Relaxed structures from a DFT study of B on O's site in HfSiO4 (I41/amd)

They can include metastable forms and reference structures, such as a clean host or a free molecule. Learned potentials proposed many of the starting structures, and made any amorphous part.

A periodic cell (BHf42O167Si42, charge -1, atomic moments summing to 1.2 μB), relaxed in r2SCAN:
252
Lattice="-13.1625 0 5.9708 -6.5812 -13.1625 0 3.2906 3.2906 14.927" pbc="T T T"
O -4.502 -8.209 0.336
Si -3.29 -4.942 0.742
O -6.583 -10.168 1.204
B -6.586 -12.841 1.275
O -9.841 -12.729 1.831
O -3.285 -6.155 1.825
O -3.3 -3.729 1.825
Si -6.58 -4.917 2.239
Hf -3.261 -1.648 2.225
Si -6.586 -11.35 2.33
O -5.352 -1.638 2.647
O -7.804 -8.176 2.675
O -5.359 -8.176 2.676
O -1.241 -1.743 2.663
O -11.944 -11.515 3.317
O -7.798 -4.92 3.315
O -5.365 -4.922 3.319
O -7.81 -11.288 3.438
O -5.361 -11.288 3.436
Hf -9.857 -11.504 3.749
Si -6.582 -8.184 3.746
Hf -9.871 -4.939 3.723
Hf -3.292 -4.928 3.73
Si -6.568 -1.64 3.724
O -9.848 -2.869 4.12
O -3.308 -2.863 4.148
O -3.278 -0.421 4.144
O -9.899 -9.432 4.152
O -9.879 -7.003 4.151
O -3.284 -6.997 4.153
O -13.165 -9.457 4.807
O -13.163 -7.031 4.807
O -6.583 -6.966 4.823
O -6.575 -2.854 4.807
O -6.575 -0.426 4.806
O -0.002 -0.404 4.769
O -6.582 -9.37 4.865
Hf -13.17 -11.525 5.223
Hf -6.587 -11.472 5.243
Si -9.88 -8.219 5.231
Hf -13.163 -4.975 5.219
Hf -6.581 -4.919 5.229
Si -9.853 -1.659 5.208
Si -3.292 -1.64 5.218
O -17.653 -11.487 5.609
O -15.236 -11.529 5.649
O -11.101 -11.518 5.644
O -11.086 -4.948 5.63
O -8.655 -4.931 5.637
O -4.508 -4.931 5.641
O -2.074 -4.928 5.64
O -8.669 -11.52 5.674
O -15.236 -8.234 6.302
O -11.095 -8.228 6.311
O -8.666 -8.215 6.313
O -4.5 -8.212 6.314
O -11.064 -1.718 6.277
O -8.641 -1.639 6.291
O -4.508 -1.638 6.302
O -2.079 -1.641 6.302
Hf -13.161 -1.763 6.595
Si -16.468 -11.515 6.719
Si -9.892 -11.519 6.731
Hf -13.168 -8.252 6.718
Hf -6.583 -8.209 6.721
Si -9.873 -4.94 6.714
Si -3.291 -4.933 6.719
Hf -6.583 -1.642 6.718
O -13.167 -10.311 7.134
O -6.592 -10.292 7.14
O -13.164 -6.21 7.141
O -6.582 -6.142 7.138
O -13.164 -3.811 7.106
O -6.581 -3.712 7.134
O -6.585 0.423 7.134
O -0.009 0.428 7.123
O -16.458 -10.295 7.797
O -9.891 -10.301 7.809
O -9.876 -6.156 7.795
O -3.289 -6.149 7.8
O -9.862 -3.73 7.8
O -3.294 -3.718 7.799
O -9.904 0.434 7.802
O -3.315 0.427 7.81
Si -13.173 -11.524 8.214
Hf -16.461 -8.226 8.217
Hf -9.875 -8.227 8.215
Hf -3.289 -8.227 8.214
Si -13.164 -4.988 8.213
Si -6.58 -4.927 8.215
Hf -9.899 -1.648 8.198
Hf -3.293 -1.646 8.208
Si -0.008 1.641 8.204
O -14.383 -8.236 8.627
O -11.947 -8.24 8.632
O -7.8 -8.222 8.624
O -5.366 -8.223 8.624
O -11.92 -1.742 8.633
O -7.807 -1.644 8.62
O -5.369 -1.648 8.624
O -1.221 -1.648 8.614
O -14.389 -11.516 9.29
O -11.955 -11.519 9.293
O -14.378 -4.958 9.294
O -11.947 -4.961 9.292
O -7.797 -4.934 9.293
O -5.363 -4.931 9.292
O -1.224 1.637 9.285
O 1.214 1.64 9.271
Hf -16.478 -11.503 9.718
Si -13.167 -8.229 9.706
Si -6.583 -8.228 9.703
Hf -9.872 -4.932 9.7
Hf -3.29 -4.942 9.706
Si -0.002 -1.652 9.69
Si -13.162 -1.641 9.669
Si -6.591 -1.647 9.698
Hf -3.297 1.645 9.706
O -16.432 -9.429 10.126
O -9.87 -9.444 10.122
O -9.87 -7.009 10.116
O -3.288 -7.018 10.113
O -9.856 -2.866 10.119
O -3.292 -2.865 10.115
O -9.889 -0.422 10.113
O -3.293 -0.431 10.117
O -13.165 -9.444 10.787
O -6.589 -9.45 10.773
O -13.165 -7.011 10.784
O -6.584 -7.011 10.782
O -6.584 -2.863 10.78
O -13.163 -2.845 10.789
O -6.586 -0.431 10.778
O -0.001 -0.437 10.769
Si -16.448 -8.214 11.202
Si -9.867 -8.225 11.197
Si -3.289 -8.24 11.193
Hf -13.164 -4.922 11.192
Hf -6.579 -4.939 11.198
Si -9.874 -1.641 11.187
Si -3.292 -1.649 11.194
Hf -6.586 1.644 11.19
Hf -0.002 1.64 11.179
O -17.666 -11.524 11.642
O -15.232 -11.518 11.611
O -11.089 -4.936 11.606
O -8.655 -4.942 11.607
O -4.505 -4.94 11.607
O -2.075 -4.941 11.605
O -4.51 1.644 11.605
O -2.079 1.644 11.602
O 2.071 1.608 11.56
O -15.232 -8.217 12.283
O -11.086 -8.223 12.274
O -8.652 -8.225 12.278
O -4.518 -8.245 12.251
O -11.087 -1.642 12.271
O -8.657 -1.64 12.27
O -4.51 -1.644 12.271
O -2.075 -1.647 12.271
Hf -13.159 -8.223 12.688
Hf -6.57 -8.229 12.69
Si -9.872 -4.939 12.683
Si -3.29 -4.949 12.692
Hf 0 -1.653 12.676
Hf -13.165 -1.638 12.662
Hf -6.583 -1.647 12.681
Si -9.86 1.642 12.695
Si -3.292 1.645 12.684
O -13.152 -10.3 13.097
O -6.579 -10.311 13.088
O -13.161 -6.147 13.097
O -6.587 -6.148 13.098
O -13.163 -3.714 13.099
O -6.583 -3.719 13.098
O -6.574 0.427 13.094
O -0.021 0.419 13.075
O -16.439 -10.301 13.768
O -9.875 -10.299 13.761
O -9.872 -6.154 13.765
O -3.289 -6.153 13.774
O -9.871 -3.723 13.76
O -3.289 -3.711 13.752
O -9.854 0.424 13.772
O -3.291 0.428 13.76
Hf -3.29 -8.283 14.197
Hf -9.864 -8.228 14.181
Si -13.163 -4.932 14.178
Si -6.583 -4.934 14.181
Hf -9.875 -1.652 14.174
Hf -3.289 -1.644 14.177
Si -6.571 1.645 14.172
Si -0.014 1.63 14.162
O -14.373 -8.225 14.593
O -11.942 -8.224 14.591
O -7.799 -8.237 14.605
O -5.382 -8.196 14.565
O -11.947 -1.65 14.584
O -7.797 -1.654 14.587
O -5.364 -1.646 14.588
O -1.215 -1.647 14.588
O -7.789 1.643 15.244
O 1.196 1.571 15.231
O -1.226 1.652 15.245
O -14.379 -4.937 15.257
O -11.946 -4.936 15.256
O -7.801 -4.936 15.257
O -5.371 -4.918 15.263
O -5.357 1.642 15.253
Si -13.157 -8.228 15.672
Si -6.567 -8.225 15.675
Hf -9.871 -4.943 15.668
Hf -3.29 -4.908 15.66
Si -6.581 -1.651 15.667
Hf -9.868 1.636 15.652
Hf -3.282 1.652 15.671
O -16.451 -9.452 16.076
O -9.873 -9.441 16.086
O -9.873 -7.012 16.087
O -9.871 -2.875 16.074
O -3.289 -2.835 16.081
O -9.871 -0.447 16.078
O -3.287 -0.413 16.085
O -13.152 -9.449 16.743
O -13.156 -7.011 16.75
O -13.168 -2.868 16.743
O -6.58 -0.432 16.74
O -6.58 -7.004 16.752
O -6.581 -2.863 16.75
Si -9.87 -8.227 17.169
Hf -13.165 -4.942 17.164
Hf -6.573 -4.938 17.17
Si -9.872 -1.663 17.158
Hf -6.573 1.642 17.151
O -8.647 1.609 17.53
O -11.088 -4.945 17.575
O -8.655 -4.941 17.575
O -4.496 1.649 17.573
O -15.223 -8.246 18.221
O -11.089 -8.23 18.246
O -11.092 -1.68 18.232
O -8.652 -1.678 18.233
Si -9.869 1.604 18.597
Hf -13.171 -8.23 18.66
Si -9.871 -4.952 18.652
O -13.155 -6.151 19.067
O -13.163 -3.724 19.066
O -6.579 2.853 19.06
O -9.87 0.363 19.646
O -9.869 2.825 19.641
Si -13.162 -4.937 20.151
O -11.949 -1.663 20.554

A periodic cell (BHf42O167Si42, charge +1), relaxed in r2SCAN:
252
Lattice="-13.1625 0 5.9708 -6.5812 -13.1625 0 3.2906 3.2906 14.927" pbc="T T T"
O -4.51 -8.27 0.347
Si -3.285 -4.939 0.744
O -6.558 -10.449 1.145
O -9.867 -12.733 1.836
O -3.294 -6.159 1.822
O -3.277 -3.719 1.82
Si -6.577 -4.948 2.236
Hf -3.302 -1.638 2.229
Si -6.416 -11.513 2.396
O -7.788 -8.251 2.648
O -1.221 -1.587 2.609
O -5.366 -8.262 2.677
O -5.363 -1.648 2.654
O -11.943 -11.515 3.33
O -7.755 -11.513 3.349
O -7.794 -4.94 3.316
O -5.36 -4.92 3.315
O -5.334 -11.106 3.567
Hf -9.851 -11.512 3.732
Hf -9.865 -4.948 3.721
Hf -3.291 -4.916 3.727
Si -6.581 -1.639 3.729
Si -6.592 -8.213 3.753
O -9.864 -7.016 4.144
O -3.301 -6.979 4.147
O -9.805 -2.875 4.111
O -3.274 -2.846 4.134
O -3.28 -0.419 4.146
O -9.868 -9.443 4.152
O -13.187 -9.457 4.817
O -13.172 -7.029 4.814
O -6.576 -6.971 4.801
O -6.588 -2.85 4.814
O -6.576 -0.428 4.816
O -0.01 -0.356 4.828
O -6.671 -9.369 4.896
Hf -13.17 -11.524 5.244
Si -9.879 -8.227 5.232
Hf -13.158 -4.973 5.214
Hf -6.577 -4.921 5.224
Si -9.863 -1.685 5.215
Si -3.276 -1.635 5.221
Hf -6.597 -11.438 5.3
O -17.706 -11.393 5.544
O -11.106 -11.517 5.645
O -11.086 -4.953 5.632
O -8.653 -4.931 5.643
O -4.504 -4.908 5.636
O -2.069 -4.907 5.632
O -15.282 -11.617 5.715
O -8.675 -11.497 5.655
O -15.252 -8.246 6.32
O -11.104 -8.236 6.303
O -8.679 -8.199 6.33
O -4.514 -8.21 6.311
O -11.06 -1.889 6.285
O -8.656 -1.6 6.323
O -4.491 -1.641 6.301
O -2.055 -1.639 6.294
Hf -13.181 -1.74 6.591
Si -16.573 -11.5 6.688
Si -9.896 -11.512 6.727
Hf -13.17 -8.241 6.722
Hf -6.602 -8.19 6.736
Si -9.874 -4.959 6.712
Si -3.286 -4.913 6.713
Hf -6.547 -1.638 6.707
O -13.19 -10.309 7.139
O -13.169 -6.176 7.13
O -6.582 -6.127 7.131
O -13.117 -3.749 7.14
O -6.59 -3.696 7.139
O -6.578 0.421 7.142
O -6.594 -10.277 7.171
O -0.012 0.448 7.159
O -10.509 0.355 7.62
B -12.101 0.043 7.683
O -16.463 -10.373 7.843
O -9.892 -10.299 7.812
O -9.883 -6.157 7.807
O -3.291 -6.13 7.793
O -9.86 -3.746 7.814
O -3.287 -3.701 7.796
O -3.305 0.433 7.806
Si -13.193 -11.523 8.22
Si -6.59 -11.504 8.24
Hf -16.451 -8.22 8.216
Hf -9.883 -8.229 8.218
Hf -3.296 -8.205 8.216
Si -13.154 -4.965 8.211
Si -6.582 -4.916 8.215
Hf -9.819 -1.729 8.178
Hf -3.282 -1.637 8.217
O -14.387 -8.225 8.628
O -11.956 -8.232 8.63
O -7.808 -8.209 8.633
O -5.373 -8.206 8.628
O -7.802 -1.623 8.623
O -5.367 -1.641 8.62
O -1.21 -1.639 8.622
O -11.992 -1.297 8.554
O -14.437 -11.564 9.268
O -11.981 -11.504 9.306
O -11.939 -4.955 9.292
O -14.372 -4.936 9.286
O -7.801 -4.923 9.292
O -5.366 -4.921 9.293
O -1.229 1.653 9.311
O 1.216 1.651 9.301
Hf -9.887 -11.513 9.71
Si -13.171 -8.222 9.71
Si -6.589 -8.215 9.708
Hf -9.869 -4.959 9.719
Hf -3.288 -4.92 9.696
Si -6.574 -1.635 9.706
Si 0.005 -1.642 9.704
Si -13.217 -1.535 9.696
Hf -16.473 -11.426 9.836
O -9.88 -9.443 10.126
O -9.877 -7.011 10.127
O -3.303 -6.994 10.101
O -3.287 -2.853 10.115
O -9.926 -2.823 10.078
O -9.871 -0.389 10.055
O -3.295 -0.424 10.121
O -16.392 -9.392 10.151
O -13.105 -2.806 10.696
O -13.186 -9.441 10.789
O -6.589 -9.434 10.785
O -13.166 -7.001 10.786
O -6.59 -7.001 10.79
O -6.589 -2.857 10.777
O -6.577 -0.42 10.783
O 0.005 -0.427 10.784
Si -16.448 -8.17 11.22
Si -9.878 -8.229 11.206
Si -3.309 -8.214 11.171
Hf -13.16 -4.919 11.179
Hf -6.576 -4.933 11.199
Si -9.88 -1.597 11.165
Si -3.291 -1.641 11.2
Hf -6.57 1.649 11.208
Hf -0.014 1.648 11.198
O -15.232 -11.493 11.638
O -11.085 -4.923 11.604
O -8.659 -4.924 11.605
O -4.505 -4.925 11.608
O -2.072 -4.942 11.61
O -4.513 1.649 11.616
O -2.086 1.645 11.613
O 2.064 1.659 11.596
O -17.656 -11.524 11.702
O -8.658 -1.625 12.241
O -15.238 -8.18 12.299
O -11.093 -8.224 12.284
O -8.661 -8.225 12.285
O -4.517 -8.209 12.262
O -11.087 -1.591 12.257
O -4.51 -1.649 12.276
O -2.076 -1.647 12.28
Hf -13.162 -8.21 12.699
Hf -6.596 -8.229 12.687
Si -9.872 -4.93 12.69
Si -3.29 -4.928 12.689
Hf -0.001 -1.65 12.689
Hf -13.151 -1.612 12.688
Hf -6.581 -1.646 12.683
Si -3.296 1.646 12.697
Si -9.845 1.653 12.748
O -13.16 -10.294 13.107
O -6.604 -10.301 13.09
O -6.573 -6.158 13.109
O -13.159 -6.13 13.092
O -13.156 -3.696 13.07
O -6.581 -3.725 13.1
O -6.584 0.433 13.102
O -0.009 0.425 13.097
O -16.429 -10.284 13.8
O -9.876 -10.299 13.777
O -3.309 -6.15 13.77
O -9.871 -6.147 13.77
O -9.872 -3.709 13.759
O -3.281 -3.727 13.782
O -9.831 0.432 13.808
O -3.297 0.427 13.772
Hf -3.297 -8.213 14.113
Hf -9.868 -8.225 14.196
Si -13.16 -4.91 14.167
Si -6.579 -4.939 14.185
Hf -3.288 -1.654 14.185
Hf -9.867 -1.645 14.179
Si -6.58 1.649 14.184
Si -0.023 1.646 14.168
O -5.334 -8.284 14.615
O -14.379 -8.219 14.601
O -11.945 -8.221 14.596
O -7.78 -8.219 14.598
O -7.796 -1.656 14.579
O -5.365 -1.655 14.59
O -11.943 -1.642 14.588
O -1.212 -1.647 14.594
O 1.2 1.662 15.236
O -14.376 -4.914 15.25
O -11.945 -4.916 15.25
O -7.795 -4.936 15.265
O -5.359 -4.948 15.264
O -5.365 1.643 15.264
O -1.227 1.645 15.259
O -7.791 1.651 15.269
Si -13.16 -8.225 15.675
Si -6.564 -8.231 15.681
Hf -3.296 -4.971 15.689
Hf -9.871 -4.938 15.673
Si -6.583 -1.656 15.666
Hf -9.87 1.648 15.687
Hf -3.295 1.643 15.677
O -16.471 -9.435 16.081
O -9.875 -9.441 16.096
O -9.88 -7.012 16.097
O -9.866 -2.865 16.078
O -3.28 -2.887 16.096
O -9.872 -0.434 16.098
O -3.294 -0.442 16.082
O -6.578 -2.87 16.75
O -6.593 -0.438 16.741
O -13.156 -9.441 16.761
O -13.158 -7.009 16.754
O -6.562 -7.012 16.757
O -13.161 -2.859 16.755
Si -9.87 -8.228 17.182
Hf -13.159 -4.932 17.162
Hf -6.584 -4.945 17.171
Si -9.871 -1.657 17.167
Hf -6.577 1.636 17.16
O -11.088 -4.937 17.572
O -8.656 -4.948 17.586
O -8.656 1.651 17.572
O -4.506 1.66 17.578
O -15.249 -8.221 18.208
O -11.088 -1.673 18.246
O -8.652 -1.667 18.246
O -11.09 -8.233 18.274
Hf -13.17 -8.231 18.642
Si -9.882 1.648 18.632
Si -9.879 -4.953 18.658
O -13.134 -6.159 19.067
O -13.173 -3.726 19.082
O -6.632 2.851 19.095
O -9.887 0.402 19.678
O -9.888 2.86 19.726
Si -13.167 -4.949 20.153
O -11.937 -1.646 20.566

A periodic cell (BHf42O167Si42, charge +3), relaxed in r2SCAN:
252
Lattice="-13.1625 0 5.9708 -6.5812 -13.1625 0 3.2906 3.2906 14.927" pbc="T T T"
O -4.509 -8.263 0.334
Si -3.28 -4.934 0.743
O -6.596 -10.396 1.108
O -9.853 -12.739 1.83
O -3.287 -6.155 1.819
O -3.273 -3.716 1.824
Si -6.654 -11.58 2.181
Si -6.577 -4.935 2.244
Hf -3.326 -1.649 2.244
O -7.787 -8.26 2.641
O -5.363 -8.269 2.637
O -1.148 -1.609 2.588
O -5.368 -1.644 2.664
O -11.959 -11.527 3.326
O -7.779 -11.529 3.324
O -7.791 -4.943 3.326
O -5.358 -4.936 3.32
Hf -9.908 -11.513 3.728
Si -6.575 -8.255 3.727
Hf -9.864 -4.95 3.729
Hf -3.288 -4.929 3.731
Si -6.591 -1.65 3.738
O -9.87 -9.456 4.141
O -9.867 -7.023 4.143
O -3.298 -7.001 4.132
O -3.253 -2.848 4.128
O -3.256 -0.429 4.14
O -9.87 -2.871 4.158
O -13.179 -9.463 4.818
O -6.538 -9.5 4.778
O -13.168 -7.036 4.812
O -6.579 -7.042 4.809
O -6.584 -2.866 4.818
O -6.586 -0.439 4.825
O -0.082 -0.392 4.865
Hf -13.175 -11.531 5.243
Si -9.871 -8.24 5.223
Hf -13.158 -4.991 5.195
Hf -6.575 -4.948 5.219
Si -9.901 -1.665 5.243
Si -3.262 -1.644 5.225
Hf -6.639 -11.509 5.329
O -11.105 -11.531 5.637
O -8.677 -11.508 5.648
O -17.742 -11.448 5.589
O -11.095 -4.955 5.642
O -8.654 -4.951 5.639
O -4.5 -4.921 5.628
O -2.066 -4.918 5.624
O -15.286 -11.604 5.709
O -15.247 -8.256 6.318
O -8.649 -8.251 6.297
O -11.089 -8.241 6.303
O -4.516 -8.214 6.305
O -11.118 -1.748 6.341
O -2.045 -1.66 6.303
O -8.677 -1.629 6.336
O -4.484 -1.646 6.293
Hf -13.218 -1.778 6.643
Si -16.559 -11.478 6.681
Si -9.898 -11.524 6.727
Hf -13.16 -8.247 6.721
Hf -6.586 -8.21 6.729
Si -9.872 -4.982 6.709
Si -3.282 -4.922 6.708
Hf -6.53 -1.658 6.699
O -13.175 -10.319 7.136
O -6.591 -10.301 7.148
O -13.169 -6.162 7.117
O -6.581 -6.149 7.123
O -6.586 -3.717 7.128
O -6.574 0.41 7.14
O -13.113 -3.718 7.167
O 0.004 0.443 7.164
O -10.366 0.346 7.687
O -9.887 -10.311 7.804
O -9.869 -6.178 7.802
O -3.287 -6.14 7.782
O -9.874 -3.759 7.801
O -3.282 -3.709 7.792
O -3.291 0.42 7.798
O -16.473 -10.377 7.856
Si -13.149 -11.533 8.213
Si -6.58 -11.506 8.25
Hf -16.448 -8.206 8.199
Hf -9.877 -8.248 8.212
Hf -3.297 -8.207 8.199
Si -13.152 -4.974 8.218
Si -6.58 -4.934 8.208
Hf -9.727 -1.784 8.211
Hf -3.266 -1.646 8.219
B -11.732 0.217 8.24
O -14.388 -8.245 8.628
O -11.956 -8.239 8.621
O -7.805 -8.226 8.62
O -5.375 -8.22 8.62
O -7.757 -1.645 8.621
O -5.341 -1.646 8.616
O -1.194 -1.642 8.627
O -11.902 -1.18 8.687
O -18.461 -11.802 9.213
O -14.394 -11.567 9.27
O -11.953 -11.517 9.307
O -11.931 -4.966 9.285
O -14.37 -4.943 9.285
O -7.802 -4.93 9.284
O -5.365 -4.933 9.285
O -1.22 1.652 9.311
O 1.221 1.657 9.317
Si -13.168 -8.239 9.706
Si -6.591 -8.222 9.702
Hf -9.862 -4.985 9.726
Hf -3.286 -4.915 9.684
Si -13.215 -1.566 9.744
Si -6.534 -1.641 9.714
Si 0.02 -1.641 9.713
Hf -3.288 1.642 9.711
Hf -16.345 -11.438 9.828
O -9.879 -9.452 10.121
O -16.46 -9.421 10.136
O -9.878 -7.025 10.122
O -3.302 -6.989 10.088
O -9.892 -2.841 10.088
O -3.278 -2.849 10.114
O -9.786 -0.404 10.075
O -3.28 -0.423 10.119
O -13.077 -2.842 10.7
O -13.179 -9.458 10.784
O -6.591 -9.435 10.789
O -13.163 -7.017 10.781
O -6.596 -7.006 10.782
O -6.57 -2.859 10.781
O -6.563 -0.421 10.784
O 0.021 -0.423 10.79
Si -3.309 -8.209 11.145
Si -16.459 -8.189 11.207
Si -9.885 -8.24 11.203
Hf -13.154 -4.952 11.186
Hf -6.574 -4.933 11.193
Si -9.852 -1.615 11.18
Si -3.28 -1.637 11.2
Hf -6.537 1.642 11.229
Hf -0.006 1.649 11.213
O -17.666 -11.509 11.601
O -15.232 -11.485 11.639
O -11.08 -4.937 11.602
O -8.654 -4.935 11.605
O -4.504 -4.907 11.596
O -2.066 -4.919 11.6
O -4.498 1.648 11.621
O -2.072 1.652 11.62
O 2.071 1.705 11.643
O -4.517 -8.202 12.246
O -11.086 -1.595 12.24
O -15.241 -8.211 12.277
O -11.098 -8.234 12.283
O -8.667 -8.229 12.281
O -8.646 -1.642 12.266
O -4.5 -1.637 12.278
O -2.065 -1.636 12.28
Si -16.466 -11.507 12.717
Hf -13.164 -8.225 12.696
Hf -6.618 -8.226 12.674
Si -9.868 -4.933 12.691
Si -3.286 -4.88 12.666
Hf -6.567 -1.651 12.697
Hf -13.143 -1.646 12.723
Hf 0.002 -1.649 12.692
Si -3.282 1.655 12.703
O -13.159 -10.303 13.112
O -6.595 -10.293 13.108
O -6.565 -6.163 13.107
O -13.159 -6.146 13.09
O -13.15 -3.715 13.072
O -6.579 -3.724 13.1
O -6.583 0.431 13.108
O -0.004 0.431 13.107
O -3.304 -6.105 13.744
O -16.471 -10.289 13.777
O -9.871 -10.294 13.783
O -9.869 -6.149 13.772
O -9.873 -3.709 13.759
O -3.28 -3.696 13.776
O -9.877 0.433 13.778
O -3.287 0.439 13.78
Hf -3.321 -8.12 14.031
Hf -9.88 -8.222 14.194
Si -13.157 -4.928 14.169
Si -6.578 -4.94 14.181
Hf -9.855 -1.645 14.182
Hf -3.284 -1.626 14.183
Si -6.588 1.644 14.195
Si -0.025 1.649 14.178
O -5.322 -8.277 14.623
O -14.385 -8.23 14.593
O -11.95 -8.229 14.597
O -7.783 -8.225 14.59
O -11.933 -1.644 14.59
O -7.791 -1.643 14.594
O -5.359 -1.644 14.598
O -1.206 -1.643 14.595
O -14.373 -4.923 15.248
O -11.943 -4.926 15.252
O -7.792 -4.938 15.264
O -5.357 -4.942 15.259
O -7.805 1.645 15.277
O -5.374 1.642 15.276
O -1.22 1.65 15.278
O 1.208 1.652 15.251
Si -13.168 -8.23 15.672
Si -6.574 -8.233 15.671
Hf -9.87 -4.935 15.673
Hf -3.298 -4.902 15.673
Si -6.576 -1.646 15.677
Hf -3.306 1.649 15.679
Hf -9.872 1.652 15.691
O -16.466 -9.435 16.069
O -9.884 -9.444 16.099
O -9.883 -7.013 16.096
O -9.862 -2.858 16.082
O -3.282 -2.867 16.095
O -9.869 -0.418 16.101
O -3.289 -0.428 16.093
O -13.168 -9.443 16.766
O -13.166 -7.015 16.753
O -6.572 -7.021 16.754
O -13.148 -2.858 16.76
O -6.574 -2.865 16.756
O -6.587 -0.432 16.764
Si -9.888 -8.228 17.176
Hf -13.156 -4.932 17.155
Hf -6.586 -4.938 17.164
Si -9.867 -1.646 17.166
Hf -6.585 1.637 17.179
O -8.654 -4.953 17.583
O -11.089 -4.945 17.574
O -8.66 1.683 17.616
O -4.518 1.651 17.593
O -15.26 -8.211 18.204
O -11.098 -8.236 18.275
O -11.08 -1.658 18.253
O -8.655 -1.653 18.254
Hf -13.168 -8.234 18.63
Si -9.876 -4.962 18.655
Si -9.878 1.692 18.686
O -13.152 -6.172 19.074
O -13.158 -3.727 19.078
O -6.631 2.862 19.113
O -9.904 0.436 19.741
O -9.864 2.881 19.845
Si -13.162 -4.949 20.146
O -11.925 -1.634 20.573
